Relaxed structures: BiSbSe2Te

In BiSbSe2Te, every Bi atom was replaced by Sc or As. Each began in the structure of BiSbSe2Te, and the atoms and the lattice relaxed within its symmetry.

BiSbSe2Te (P2/m), relaxed in rev-vdW-DF2 (VASP):
{"group": "P2/m", "cell": {"a": 7.293, "b": 4.201, "c": 10.047, "beta": 104.0}, "sites": [["Bi", "2n", 0.0958, 0.5, 0.7826], ["Sb", "2m", 0.4054, 0, 0.2128], ["Se", "2m", 0.2199, 0, 0.6256], ["Se", "2n", 0.2986, 0.5, 0.368], ["Te", "1a", 0, 0, 0], ["Te", "1e", 0.5, 0.5, 0]]}

BiSbSe2Te (P2/m), relaxed in r2SCAN+D3(BJ) (VASP):
{"group": "P2/m", "cell": {"a": 7.237, "b": 4.167, "c": 10.181, "beta": 103.76}, "sites": [["Bi", "2n", 0.0969, 0.5, 0.787], ["Sb", "2m", 0.4047, 0, 0.2088], ["Se", "2m", 0.2238, 0, 0.635], ["Se", "2n", 0.2972, 0.5, 0.3592], ["Te", "1a", 0, 0, 0], ["Te", "1e", 0.5, 0.5, 0]]}

BiSbSe2Te (P2/m), relaxed in LDA (SIESTA):
{"group": "P2/m", "cell": {"a": 7.26, "b": 4.182, "c": 9.787, "beta": 104.3}, "sites": [["Bi", "2n", 0.0951, 0.5, 0.7802], ["Sb", "2m", 0.4057, 0, 0.2148], ["Se", "2m", 0.2166, 0, 0.6188], ["Se", "2n", 0.2997, 0.5, 0.3746], ["Te", "1a", 0, 0, 0], ["Te", "1e", 0.5, 0.5, 0]]}

ScSbSe2Te (P2/m), relaxed in rev-vdW-DF2 (VASP):
{"group": "P2/m", "cell": {"a": 7.078, "b": 4.027, "c": 10.007, "beta": 104.24}, "sites": [["Sb", "2m", 0.4035, 0, 0.2155], ["Sc", "2n", 0.104, 0.5, 0.8013], ["Se", "2m", 0.2024, 0, 0.658], ["Se", "2n", 0.2643, 0.5, 0.3573], ["Te", "1a", 0, 0, 0], ["Te", "1e", 0.5, 0.5, 0]]}

ScSbSe2Te (P2/m), relaxed in LDA (SIESTA):
{"group": "P2/m", "cell": {"a": 7.004, "b": 3.989, "c": 9.809, "beta": 104.31}, "sites": [["Sb", "2m", 0.4029, 0, 0.217], ["Sc", "2n", 0.1035, 0.5, 0.8], ["Se", "2m", 0.1992, 0, 0.6552], ["Se", "2n", 0.2628, 0.5, 0.3621], ["Te", "1a", 0, 0, 0], ["Te", "1e", 0.5, 0.5, 0]]}

AsSbSe2Te (P2/m), relaxed in rev-vdW-DF2 (VASP):
{"group": "P2/m", "cell": {"a": 7.009, "b": 4.027, "c": 9.787, "beta": 103.76}, "sites": [["As", "2n", 0.0959, 0.5, 0.7926], ["Sb", "2m", 0.401, 0, 0.2145], ["Se", "2m", 0.1951, 0, 0.6428], ["Se", "2n", 0.2667, 0.5, 0.3726], ["Te", "1a", 0, 0, 0], ["Te", "1e", 0.5, 0.5, 0]]}

AsSbSe2Te (P2/m), relaxed in r2SCAN+D3(BJ) (VASP):
{"group": "P2/m", "cell": {"a": 6.94, "b": 3.987, "c": 9.933, "beta": 103.51}, "sites": [["As", "2n", 0.0961, 0.5, 0.7965], ["Sb", "2m", 0.3998, 0, 0.2088], ["Se", "2m", 0.1961, 0, 0.6517], ["Se", "2n", 0.263, 0.5, 0.3622], ["Te", "1a", 0, 0, 0], ["Te", "1e", 0.5, 0.5, 0]]}

AsSbSe2Te (P2/m), relaxed in LDA (SIESTA):
{"group": "P2/m", "cell": {"a": 6.991, "b": 4.02, "c": 9.533, "beta": 104.03}, "sites": [["As", "2n", 0.096, 0.5, 0.7903], ["Sb", "2m", 0.4014, 0, 0.2175], ["Se", "2m", 0.195, 0, 0.6361], ["Se", "2n", 0.2708, 0.5, 0.3804], ["Te", "1a", 0, 0, 0], ["Te", "1e", 0.5, 0.5, 0]]}
